Relaxed structures: ZrSiO4

Biaxial strain was applied to ZrSiO4 in the (001) plane. Positive strain is tensile. The atoms and the rest of the lattice relaxed, so that the only stress is the imposed one.

ZrSiO4 (I41/a), -1% biaxial strain in the (001) plane, relaxed in PBE (VASP):
{"group": "I4_1/a", "origin": 2, "cell": {"a": 4.724, "c": 10.723}, "sites": [["O", "16f", 0.1599, 0.0092, 0.7978], ["Si", "4a", 0, 0.25, 0.125], ["Zr", "4b", 0, 0.25, 0.625]]}

ZrSiO4 (I41/a), -0.5% biaxial strain in the (001) plane, relaxed in PBE (VASP):
{"group": "I4_1/a", "origin": 2, "cell": {"a": 4.748, "c": 10.671}, "sites": [["O", "16f", 0.1594, 0.0092, 0.7978], ["Si", "4a", 0, 0.25, 0.125], ["Zr", "4b", 0, 0.25, 0.625]]}

ZrSiO4 (I41/a), +0.5% biaxial strain in the (001) plane, relaxed in PBE (VASP):
{"group": "I4_1/a", "origin": 2, "cell": {"a": 4.796, "c": 10.57}, "sites": [["O", "16f", 0.1579, 0.0093, 0.7977], ["Si", "4a", 0, 0.25, 0.125], ["Zr", "4b", 0, 0.25, 0.625]]}

ZrSiO4 (I41/a), +1% biaxial strain in the (001) plane, relaxed in PBE (VASP):
{"group": "I4_1/a", "origin": 2, "cell": {"a": 4.82, "c": 10.522}, "sites": [["O", "16f", 0.1571, 0.0093, 0.7976], ["Si", "4a", 0, 0.25, 0.125], ["Zr", "4b", 0, 0.25, 0.625]]}

ZrSiO4 (I41/a), +1% biaxial strain in the (001) plane, other dimensions held, relaxed in PBE (VASP):
{"group": "I4_1/a", "origin": 2, "cell": {"a": 4.82, "c": 10.62}, "sites": [["O", "16f", 0.1579, 0.0093, 0.7982], ["Si", "4a", 0, 0.25, 0.125], ["Zr", "4b", 0, 0.25, 0.625]]}
